Relaxed structures: Ca2AgSi

The outermost plane of Ag on both faces of a (010) film of Ca2AgSi was replaced by Cd, Au or Hg. The film has 16 atoms in its cell. They relaxed, at the in-plane lattice that an earlier step gave it.

A (010) film of Ca2AgSi, about 8 Å thick (on the ordered crystal's own axes), relaxed in PBE (Quantum ESPRESSO):
16
Lattice="11.3674 0 0 0 4.5815 0 0 0 18.8677" pbc="T T F"
Ag 10.984 2.291 6.34
Ca 3.578 0 6.481
Ca 7.75 2.291 6.482
Si 0.513 0 6.573
Si 6.48 0 7.876
Ag 4.898 2.291 8.007
Ca 9.818 0 8.703
Ca 1.449 2.291 8.673
Ca 4.134 0 10.164
Ca 7.133 2.291 10.195
Ag 10.582 2.291 10.861
Si 0.796 0 10.992
Si 6.197 0 12.295
Ca 9.261 0 12.386
Ca 2.066 2.291 12.386
Ag 5.3 2.291 12.528

A (010) film of Ca2AgSi, about 8 Å thick (on the ordered crystal's own axes), with Cd for the outermost Ag, relaxed in PBE (Quantum ESPRESSO):
16
Lattice="11.3674 0 0 0 4.5815 0 0 0 19.2128" pbc="T T F"
Cd 10.941 2.291 6.35
Ca 7.514 2.291 6.582
Ca 3.7 0 6.659
Si 0.717 0 6.777
Si 6.445 0 8.086
Ag 4.852 2.291 8.325
Ca 9.795 0 8.752
Ca 1.505 2.291 8.856
Ca 7.189 2.291 10.357
Ca 4.112 0 10.461
Ag 10.536 2.291 10.888
Si 0.761 0 11.127
Si 6.401 0 12.436
Ca 9.383 0 12.554
Ca 1.831 2.291 12.63
Cd 5.257 2.291 12.863

A (010) film of Ca2AgSi, about 8 Å thick (on the ordered crystal's own axes), with Au for the outermost Ag, relaxed in PBE (Quantum ESPRESSO):
16
Lattice="11.3674 0 0 0 4.5815 0 0 0 19.2128" pbc="T T F"
Si 0.381 0 6.621
Ca 3.549 0 6.652
Ca 7.862 2.291 6.665
Au 10.932 2.291 6.723
Si 6.507 0 8.061
Ag 4.924 2.291 8.12
Ca 9.841 0 8.9
Ca 1.475 2.291 8.885
Ca 4.157 0 10.313
Ca 7.159 2.291 10.328
Ag 10.607 2.291 11.092
Si 0.823 0 11.152
Ca 2.178 2.291 12.548
Au 5.248 2.291 12.49
Si 6.065 0 12.592
Ca 9.233 0 12.561

A (010) film of Ca2AgSi, about 8 Å thick (on the ordered crystal's own axes), with Hg for the outermost Ag, relaxed in PBE (Quantum ESPRESSO):
16
Lattice="11.3674 0 0 0 4.5815 0 0 0 19.2128" pbc="T T F"
Hg 10.851 2.291 6.545
Ca 7.586 2.291 6.583
Si 0.678 0 6.712
Ca 3.683 0 6.655
Si 6.46 0 8.067
Ag 4.872 2.291 8.288
Ca 9.813 0 8.771
Ca 1.526 2.291 8.879
Ca 7.21 2.291 10.334
Ca 4.129 0 10.441
Ag 10.556 2.291 10.925
Si 0.776 0 11.146
Si 6.362 0 12.501
Ca 9.366 0 12.558
Ca 1.902 2.291 12.63
Hg 5.168 2.291 12.668
